Crystal record: MgGeF4 (Pmn21)

MgGeF4 was modelled from CdGeF4 (Pmn21; itself made from CdF2 by substitution) by replacing Cd by Mg.

We optimised the atoms and lattice with plane-wave PBEsol in GPAW, keeping the symmetry. We then ran the hybrid HSE06@PBE (GPAW) on the result. For comparison we relaxed it with the machine-learned potential PET-MAD-S 1.6.

Computing times, on virtual CPUs of a shared server
Method | k-points | One run
PBEsol (GPAW) | 8×5×4 | 3.8 min on 2 CPUs
HSE06@PBE (GPAW) | 4×3×2 | 2.8 min on 2 CPUs
PET-MAD-S 1.6 | n/a | under 1 s on 1 CPU
One run is the wall time to compute the 12-atom cell from scratch, at fixed geometry with those k-points, plus any analysis of its bands, orbitals and charges, which differs between methods.

A machine-learned potential finds that this structure, once disturbed, distorts and gains at least 76 meV per atom. The HSE06@PBE k-mesh misses a band edge, which was reached by a step of 0.23 eV along the PBEsol bands.

The crystal is orthorhombic, Pmn21 (No. 31), with a = 3.639 Å, b = 6.065 Å, c = 6.395 Å. Its sites are F 2a (0, 0.959, 0.113), 2a (0, 0.302, 0.390), 2a (0, 0.715, 0.616), 2a (0, 0.263, 0.850); Ge 2a (0, 0.462, 0.102); Mg 2a (0, 0.979, 0.430). Mg has 7 F at 1.98 to 2.39 Å; Ge has 4 F at 2.02 to 2.11 Å.

At 0 K, PET-MAD-S 1.6 finds it unstable, with imaginary vibration at the zone centre (down to 92i cm⁻¹).

Property | PBEsol | HSE06@PBE | PET-MAD-S 1.6
Band gap (eV) | 4.06 | 5.52 | n/a
Formation energy (eV/atom) | −2.647 | n/a | −2.848
Volume per atom (Å³) | 11.76 | n/a | 12.50
Harmonic-mean electron mass (m_e) | 0.503 | n/a | n/a

In PBEsol the gap is indirect; the valence edge is mainly F p and Ge s; the conduction edge is mainly Ge p and F s.